Relaxed structures: Li2NiW2O8

One point defect at a time was put into Li2NiW2O8: O vacancy (next to 2 Li, 1 Ni and 1 W); W vacancy. The perfect cell has 26 atoms. Its lattice was held, and the atoms relaxed.

A neutral W vacancy in Li2NiW2O8 (P-1), 26-atom cell, spin-polarized, relaxed in PBE (VASP):
25
Lattice="1.9366 -2.4725 4.7256 4.0825 -2.4811 -4.7248 5.7501 4.9531 0.0011" pbc="T T T"
O 3.926 -1.641 -3.639
O 8.759 0.95 -3.471
W 8.695 2.331 -2.162
O 2.76 -0.879 -1.409
O 4.288 1.833 -1.347
O 4.351 -3.144 -1.114
O 8.797 -0.842 -1.129
O 7.231 1.729 -1.145
O 5.946 -1.037 -0.83
Li 4.272 0.049 -0.576
Li 10.262 0 -0.223
Li 7.444 0.079 0.024
Ni 5.859 2.559 -0.004
Ni 5.73 -2.503 0.13
Li 1.607 0.152 0.573
O 7.135 -1.811 0.893
O 5.775 0.96 1.011
O 4.517 -1.647 1.229
O 9.001 0.787 1.327
O 7.442 3.132 1.253
O 3.283 0.576 1.378
W 2.991 -2.583 2.238
W 4.86 0.255 2.519
O 3.429 -0.941 3.329
O 7.79 1.662 3.682
